Relaxed structures: SiGe

In SiGe, one Si atom in 16 (next to 4 Si) was replaced by Al or Sb. All runs used one cell of 32 atoms, in which the atoms and the lattice relaxed.

SiGe (P-3m1), relaxed in r2SCAN (VASP):
{"group": "P-3m1", "cell": {"a": 3.908, "c": 12.916}, "sites": [["Ge", "2d", "1/3", "2/3", 0.276], ["Ge", "2d", "1/3", "2/3", 0.4666], ["Si", "2d", "1/3", "2/3", 0.7867], ["Si", "2d", "1/3", "2/3", 0.9701]]}

SiGe (P-3m1), relaxed in PBE (Quantum ESPRESSO):
{"group": "P-3m1", "cell": {"a": 3.945, "c": 13.026}, "sites": [["Ge", "2d", "1/3", "2/3", 0.5336], ["Ge", "2d", "1/3", "2/3", 0.7249], ["Si", "2d", "1/3", "2/3", 0.0295], ["Si", "2d", "1/3", "2/3", 0.2124]]}

SiGe (P-3m1), relaxed in LDA (VASP):
{"group": "P-3m1", "cell": {"a": 3.894, "c": 12.856}, "sites": [["Ge", "2d", "1/3", "2/3", 0.5335], ["Ge", "2d", "1/3", "2/3", 0.7242], ["Si", "2d", "1/3", "2/3", 0.0296], ["Si", "2d", "1/3", "2/3", 0.213]]}

Al substituting for Si (next to 4 Si) in SiGe (P-3m1), 1 in 16, relaxed in r2SCAN (VASP):
{"group": "P3m1", "cell": {"a": 7.824, "c": 12.982}, "sites": [["Al", "1a", 0, 0, 0.0304], ["Ge", "1a", 0, 0, 0.5347], ["Ge", "1a", 0, 0, 0.7247], ["Ge", "1b", "1/3", "2/3", 0.2737], ["Ge", "1b", "1/3", "2/3", 0.4637], ["Ge", "3d", 0.0013, 0.5006, 0.7231], ["Ge", "3d", 0.0017, 0.5009, 0.5342], ["Ge", "3d", 0.3331, 0.1665, 0.2779], ["Ge", "3d", 0.3348, 0.1674, 0.467], ["Si", "1a", 0, 0, 0.217], ["Si", "1b", "1/3", "2/3", 0.7884], ["Si", "1b", "1/3", "2/3", 0.9713], ["Si", "3d", 0.336, 0.168, 0.7871], ["Si", "3d", 0.3391, 0.1696, 0.9681], ["Si", "3d", 0.5009, 0.0018, 0.2123], ["Si", "3d", 0.5015, 0.003, 0.029]]}

Al substituting for Si (next to 4 Si) in SiGe (P-3m1), 1 in 16, relaxed in PBE (Quantum ESPRESSO):
{"group": "P3m1", "cell": {"a": 7.894, "c": 13.102}, "sites": [["Al", "1a", 0, 0, 0.0299], ["Ge", "1a", 0, 0, 0.5352], ["Ge", "1a", 0, 0, 0.7256], ["Ge", "1b", "1/3", "2/3", 0.2726], ["Ge", "1b", "1/3", "2/3", 0.4631], ["Ge", "3d", 0.0013, 0.5007, 0.724], ["Ge", "3d", 0.0019, 0.5009, 0.5349], ["Ge", "3d", 0.333, 0.1665, 0.2769], ["Ge", "3d", 0.335, 0.1675, 0.4665], ["Si", "1a", 0, 0, 0.2155], ["Si", "1b", "1/3", "2/3", 0.7897], ["Si", "1b", "1/3", "2/3", 0.9716], ["Si", "3d", 0.3362, 0.1681, 0.7884], ["Si", "3d", 0.3389, 0.1694, 0.9686], ["Si", "3d", 0.5009, 0.0018, 0.2111], ["Si", "3d", 0.5016, 0.0031, 0.0286]]}

Al substituting for Si (next to 4 Si) in SiGe (P-3m1), 1 in 16, relaxed in LDA (VASP):
{"group": "P3m1", "cell": {"a": 7.795, "c": 12.926}, "sites": [["Al", "1a", 0, 0, 0.0299], ["Ge", "1a", 0, 0, 0.5348], ["Ge", "1a", 0, 0, 0.7249], ["Ge", "1b", "1/3", "2/3", 0.2732], ["Ge", "1b", "1/3", "2/3", 0.4633], ["Ge", "3d", 0.0014, 0.5007, 0.7234], ["Ge", "3d", 0.0019, 0.501, 0.5345], ["Ge", "3d", 0.333, 0.1665, 0.2777], ["Ge", "3d", 0.3349, 0.1675, 0.4669], ["Si", "1a", 0, 0, 0.2164], ["Si", "1b", "1/3", "2/3", 0.7892], ["Si", "1b", "1/3", "2/3", 0.9719], ["Si", "3d", 0.3359, 0.168, 0.7874], ["Si", "3d", 0.3388, 0.1694, 0.9685], ["Si", "3d", 0.501, 0.002, 0.2118], ["Si", "3d", 0.5016, 0.0032, 0.0287]]}

Sb substituting for Si (next to 4 Si) in SiGe (P-3m1), 1 in 16, relaxed in r2SCAN (VASP):
{"group": "P3m1", "cell": {"a": 7.884, "c": 12.943}, "sites": [["Ge", "1a", 0, 0, 0.5347], ["Ge", "1a", 0, 0, 0.7271], ["Ge", "1b", "1/3", "2/3", 0.2743], ["Ge", "1b", "1/3", "2/3", 0.4653], ["Ge", "3d", 0.0016, 0.5008, 0.5329], ["Ge", "3d", 0.0019, 0.5009, 0.7231], ["Ge", "3d", 0.3339, 0.167, 0.4688], ["Ge", "3d", 0.3372, 0.1686, 0.278], ["Sb", "1a", 0, 0, 0.0274], ["Si", "1a", 0, 0, 0.2266], ["Si", "1b", "1/3", "2/3", 0.7868], ["Si", "1b", "1/3", "2/3", 0.97], ["Si", "3d", 0.0022, 0.5011, 0.0305], ["Si", "3d", 0.3375, 0.1688, 0.7839], ["Si", "3d", 0.3615, 0.1807, 0.9652], ["Si", "3d", 0.5001, 0.0002, 0.2136]]}

Sb substituting for Si (next to 4 Si) in SiGe (P-3m1), 1 in 16, relaxed in PBE (Quantum ESPRESSO):
{"group": "P3m1", "cell": {"a": 7.966, "c": 13.049}, "sites": [["Ge", "1a", 0, 0, 0.5354], ["Ge", "1a", 0, 0, 0.7289], ["Ge", "1b", "1/3", "2/3", 0.273], ["Ge", "1b", "1/3", "2/3", 0.4649], ["Ge", "3d", 0.0016, 0.5008, 0.5331], ["Ge", "3d", 0.002, 0.501, 0.7242], ["Ge", "3d", 0.3337, 0.1669, 0.4686], ["Ge", "3d", 0.3371, 0.1685, 0.2768], ["Sb", "1a", 0, 0, 0.0261], ["Si", "1a", 0, 0, 0.2254], ["Si", "1b", "1/3", "2/3", 0.7879], ["Si", "1b", "1/3", "2/3", 0.9707], ["Si", "3d", 0.002, 0.501, 0.0301], ["Si", "3d", 0.338, 0.169, 0.7848], ["Si", "3d", 0.3627, 0.1813, 0.9656], ["Si", "3d", 0.5002, 0.0004, 0.2127]]}

Sb substituting for Si (next to 4 Si) in SiGe (P-3m1), 1 in 16, relaxed in LDA (VASP):
{"group": "P3m1", "cell": {"a": 7.854, "c": 12.868}, "sites": [["Ge", "1a", 0, 0, 0.5352], ["Ge", "1a", 0, 0, 0.7279], ["Ge", "1b", "1/3", "2/3", 0.2743], ["Ge", "1b", "1/3", "2/3", 0.4652], ["Ge", "3d", 0.0015, 0.5008, 0.5328], ["Ge", "3d", 0.002, 0.501, 0.7233], ["Ge", "3d", 0.3336, 0.1668, 0.4687], ["Ge", "3d", 0.3371, 0.1686, 0.2775], ["Sb", "1a", 0, 0, 0.0263], ["Si", "1a", 0, 0, 0.2259], ["Si", "1b", "1/3", "2/3", 0.787], ["Si", "1b", "1/3", "2/3", 0.9702], ["Si", "3d", 0, 0.5, 0.2136], ["Si", "3d", 0.003, 0.5015, 0.0305], ["Si", "3d", 0.3376, 0.1688, 0.784], ["Si", "3d", 0.3621, 0.1811, 0.9656]]}
